Relaxed structures: YRhGe

One point defect at a time was put into YRhGe: Ge vacancy; Ge-on-Rh antisite; H interstitial. The perfect cell has 24 atoms. Its lattice was held, and the atoms relaxed.

YRhGe (Pnma), relaxed in r2SCAN+D3(BJ):
{"group": "Pnma", "cell": {"a": 6.888, "b": 4.275, "c": 7.511}, "sites": [["Ge", "4c", 0.2101, 0.75, 0.3952], ["Rh", "4c", 0.155, 0.25, 0.5677], ["Y", "4c", 0.0025, 0.25, 0.195]]}

A neutral Ge vacancy in YRhGe (Pnma), 24-atom cell, relaxed in r2SCAN:
23
Lattice="-6.9251 4.293 0 6.9251 4.293 0 0 -4.293 -7.5538" pbc="T T T"
Rh -2.488 1.073 -7.213
Rh 4.528 1.073 -7.043
Ge -4.996 1.073 -6.786
Ge 2.06 1.073 -6.758
Y -0.039 -0.928 -5.95
Y -0.039 3.074 -5.95
Y -3.457 3.154 -5.267
Y 3.468 3.285 -5.267
Ge 5.515 1.073 -4.648
Rh 1.321 1.073 -4.303
Rh 1.14 5.366 -4.323
Rh 5.774 3.091 -3.179
Rh -1.151 3.348 -3.179
Ge -5.498 3.206 -3.006
Ge 1.427 3.233 -3.006
Y -3.389 1.073 -2.353
Y 3.478 1.073 -2.369
Y 0.021 1.073 -1.515
Y 0.042 5.366 -1.467
Ge -2.03 3.189 -0.749
Ge 4.895 3.25 -0.749
Rh -4.563 3.202 -0.494
Rh 2.362 3.238 -0.494

A neutral Ge vacancy in YRhGe (Pnma), 24-atom cell, relaxed in PBEsol:
23
Lattice="-6.8616 4.2686 0 6.8616 4.2686 0 0 -4.2686 -7.4712" pbc="T T T"
Rh -2.466 1.067 -7.12
Rh 4.49 1.067 -6.956
Ge -4.953 1.067 -6.7
Ge 2.033 1.067 -6.673
Y -0.038 -0.921 -5.908
Y -0.038 3.055 -5.908
Y -3.409 3.134 -5.198
Y 3.452 3.269 -5.198
Ge 5.469 1.067 -4.593
Rh 1.127 5.336 -4.268
Rh 1.253 1.067 -4.241
Rh 5.73 3.104 -3.162
Rh -1.132 3.299 -3.162
Ge -5.435 3.186 -2.96
Ge 1.427 3.216 -2.96
Y -3.355 1.067 -2.341
Y 3.442 1.067 -2.35
Y 0.016 1.067 -1.476
Y 0.027 5.336 -1.448
Ge -2.005 3.172 -0.753
Ge 4.857 3.231 -0.753
Rh -4.526 3.184 -0.499
Rh 2.336 3.219 -0.499

A neutral Ge vacancy in YRhGe (Pnma), 24-atom cell, relaxed in r2SCAN+D3(BJ):
23
Lattice="-6.8876 4.2745 0 6.8876 4.2745 0 0 -4.2745 -7.5113" pbc="T T T"
Rh -2.466 1.069 -7.161
Rh 4.505 1.069 -6.999
Ge -4.968 1.069 -6.743
Ge 2.046 1.069 -6.714
Y -0.044 -0.92 -5.926
Y -0.044 3.057 -5.926
Y -3.433 3.137 -5.231
Y 3.455 3.275 -5.231
Ge 5.485 1.069 -4.62
Rh 1.287 1.069 -4.273
Rh 1.136 5.343 -4.297
Rh 5.741 3.095 -3.169
Rh -1.147 3.317 -3.169
Ge -5.463 3.192 -2.986
Ge 1.425 3.22 -2.986
Y -3.358 1.069 -2.354
Y 3.459 1.069 -2.358
Y 0.022 1.069 -1.495
Y 0.041 5.343 -1.456
Ge -2.016 3.175 -0.748
Ge 4.871 3.236 -0.748
Rh -4.542 3.188 -0.496
Rh 2.345 3.224 -0.496

A neutral Ge-on-Rh antisite in YRhGe (Pnma), 24-atom cell, relaxed in r2SCAN:
24
Lattice="-6.9251 4.293 0 6.9251 4.293 0 0 -4.293 -7.5538" pbc="T T T"
Rh 4.72 1.073 -6.966
Ge -4.738 1.073 -6.884
Ge -2.007 1.073 -6.86
Ge 2.004 1.073 -6.866
Y 0.066 -1.128 -6.007
Y 0.066 3.274 -6.007
Y 3.46 3.183 -5.295
Y -3.465 3.256 -5.295
Ge 5.528 1.073 -4.487
Rh -5.593 1.073 -4.435
Rh 1.308 1.073 -4.374
Ge -1.262 1.073 -4.324
Ge -5.569 3.224 -3.092
Rh -1.321 3.243 -3.148
Ge 1.356 3.216 -3.092
Rh 5.605 3.197 -3.148
Y -3.54 1.073 -2.285
Y 3.406 1.073 -2.28
Y -0.021 5.366 -1.593
Y 0.013 1.073 -1.469
Ge -2.139 3.171 -0.743
Ge 4.786 3.268 -0.743
Rh -4.793 3.193 -0.626
Rh 2.132 3.246 -0.626

A neutral Ge-on-Rh antisite in YRhGe (Pnma), 24-atom cell, relaxed in PBEsol:
24
Lattice="-6.8616 4.2686 0 6.8616 4.2686 0 0 -4.2686 -7.4712" pbc="T T T"
Rh 4.521 1.067 -6.958
Ge -4.745 1.067 -6.778
Ge -2.027 1.067 -6.836
Ge 1.944 1.067 -6.679
Y 0.039 -1.117 -5.988
Y 0.039 3.251 -5.988
Y -3.454 3.193 -5.209
Y 3.407 3.21 -5.209
Ge 5.383 1.067 -4.52
Ge -1.384 1.067 -4.321
Rh 1.127 5.336 -4.329
Rh 1.116 1.067 -4.239
Rh -1.117 -1.111 -3.184
Rh -1.117 3.245 -3.184
Ge -5.441 3.206 -2.991
Ge 1.42 3.197 -2.991
Y -3.486 1.067 -2.302
Y 3.411 1.067 -2.262
Y 0.016 5.336 -1.522
Y 0.033 1.067 -1.416
Ge -2.064 3.152 -0.806
Ge 4.798 3.251 -0.806
Rh -4.64 3.131 -0.568
Rh 2.222 3.271 -0.568

A neutral Ge-on-Rh antisite in YRhGe (Pnma), 24-atom cell, relaxed in r2SCAN+D3(BJ):
24
Lattice="-6.8876 4.2745 0 6.8876 4.2745 0 0 -4.2745 -7.5113" pbc="T T T"
Rh 4.691 1.069 -6.923
Ge -4.712 1.069 -6.845
Ge -1.995 1.069 -6.82
Ge 1.994 1.069 -6.826
Y 0.065 -1.12 -5.981
Y 0.065 3.257 -5.981
Y -3.445 3.237 -5.26
Y 3.442 3.175 -5.26
Ge 5.501 1.069 -4.464
Rh -5.564 1.069 -4.414
Rh 1.302 1.069 -4.353
Ge -1.26 1.069 -4.305
Ge -5.54 3.21 -3.075
Rh -1.317 3.228 -3.128
Ge 1.348 3.201 -3.075
Rh 5.571 3.183 -3.128
Y -3.517 1.069 -2.274
Y 3.388 1.069 -2.272
Y -0.021 5.343 -1.58
Y 0.011 1.069 -1.456
Ge -2.126 3.163 -0.734
Ge 4.761 3.249 -0.734
Rh -4.765 3.181 -0.623
Rh 2.122 3.231 -0.623

A neutral H interstitial in YRhGe (Pnma), 24-atom cell, relaxed in r2SCAN:
25
Lattice="-6.9251 4.293 0 6.9251 4.293 0 0 -4.293 -7.5538" pbc="T T T"
Rh -2.416 1.056 -7.027
Rh 4.509 1.091 -7.027
Ge -4.936 1.081 -6.763
Ge 1.989 1.066 -6.763
Y -0.044 -1.073 -6.055
Y 0.011 3.22 -6.068
Y 3.416 3.22 -5.278
Y -3.501 3.22 -5.231
Ge 5.48 1.034 -4.598
Ge -1.445 1.112 -4.598
Rh 1.054 1.084 -4.294
Rh 1.054 5.355 -4.294
Rh -1.173 -1.073 -3.238
Rh -1.086 3.22 -3.25
H 4.091 3.22 -3.174
Ge -5.5 3.22 -2.984
Ge 1.448 3.22 -2.975
Y -3.455 1.051 -2.301
Y 3.47 1.095 -2.301
Y 0.004 1.068 -1.469
Y 0.004 5.372 -1.469
Ge -2.027 3.22 -0.8
Ge 4.903 3.22 -0.678
Rh -4.554 3.22 -0.513
Rh 2.367 3.22 -0.469

A neutral H interstitial in YRhGe (Pnma), 24-atom cell, relaxed in PBEsol:
25
Lattice="-6.8616 4.2686 0 6.8616 4.2686 0 0 -4.2686 -7.4712" pbc="T T T"
Rh -2.388 1.051 -6.952
Rh 4.474 1.083 -6.952
Ge -4.894 1.074 -6.68
Ge 1.967 1.06 -6.68
Y -0.038 -1.067 -6.005
Y 0.01 3.201 -6.011
Y -3.464 3.201 -5.165
Y 3.391 3.201 -5.216
Ge 5.423 1.034 -4.552
Ge -1.439 1.1 -4.552
Rh 1.048 1.074 -4.244
Rh 1.048 5.329 -4.244
Rh -1.149 -1.067 -3.209
Rh -1.079 3.201 -3.214
H 4.033 3.201 -3.109
Ge -5.448 3.201 -2.942
Ge 1.447 3.201 -2.937
Y -3.428 1.051 -2.287
Y 3.434 1.084 -2.287
Y 0.001 1.065 -1.442
Y 0.001 5.338 -1.442
Ge -2.007 3.201 -0.798
Ge 4.865 3.201 -0.692
Rh -4.521 3.201 -0.511
Rh 2.345 3.201 -0.469

A neutral H interstitial in YRhGe (Pnma), 24-atom cell, relaxed in r2SCAN+D3(BJ):
25
Lattice="-6.8876 4.2745 0 6.8876 4.2745 0 0 -4.2745 -7.5113" pbc="T T T"
Rh -2.399 1.051 -6.987
Rh 4.488 1.086 -6.987
Ge -4.911 1.076 -6.722
Ge 1.976 1.061 -6.722
Y -0.044 -1.069 -6.028
Y 0.009 3.206 -6.039
Y -3.482 3.206 -5.196
Y 3.397 3.206 -5.246
Ge 5.448 1.031 -4.574
Ge -1.44 1.106 -4.574
Rh 1.052 1.079 -4.27
Rh 1.052 5.333 -4.27
Rh -1.165 -1.069 -3.219
Rh -1.084 3.206 -3.23
H 4.061 3.206 -3.15
Ge -5.469 3.206 -2.964
Ge 1.444 3.206 -2.955
Y -3.435 1.049 -2.294
Y 3.452 1.089 -2.294
Y 0.005 1.064 -1.455
Y 0.005 5.348 -1.455
Ge -2.014 3.206 -0.798
Ge 4.88 3.206 -0.681
Rh -4.534 3.206 -0.513
Rh 2.352 3.206 -0.469
